Relaxed structures: K3Cl2Br

One point defect at a time was put into K3Cl2Br: Br vacancy; Cl-on-Br antisite. The perfect cell has 36 atoms. Its lattice was held, and the atoms relaxed.

A neutral Br vacancy in K3Cl2Br (P-3m1), 36-atom cell, spin-polarized, relaxed in PBE (VASP):
{"group": "P-31m", "cell": {"a": 9.47, "c": 13.874}, "sites": [["Br", "1a", 0, 0, 0], ["Br", "2c", "1/3", "2/3", 0], ["Br", "2d", "1/3", "2/3", 0.5], ["Cl", "6k", 0, 0.3276, 0.667], ["Cl", "6k", 0, 0.3357, 0.1717], ["K", "2e", 0, 0, 0.2502], ["K", "4h", "1/3", "2/3", 0.2516], ["K", "6k", 0, 0.3317, 0.4113], ["K", "6k", 0, 0.3336, 0.9083]]}

A neutral Cl-on-Br antisite in K3Cl2Br (P-3m1), 36-atom cell, relaxed in PBE (VASP):
{"group": "P-31m", "cell": {"a": 9.47, "c": 13.874}, "sites": [["Br", "1a", 0, 0, 0], ["Br", "2c", "1/3", "2/3", 0], ["Br", "2d", "1/3", "2/3", 0.5], ["Cl", "1b", 0, 0, 0.5], ["Cl", "6k", 0, 0.3307, 0.6665], ["Cl", "6k", 0, 0.3341, 0.1733], ["K", "2e", 0, 0, 0.2548], ["K", "4h", "1/3", "2/3", 0.2528], ["K", "6k", 0, 0.3278, 0.4134], ["K", "6k", 0, 0.333, 0.9072]]}
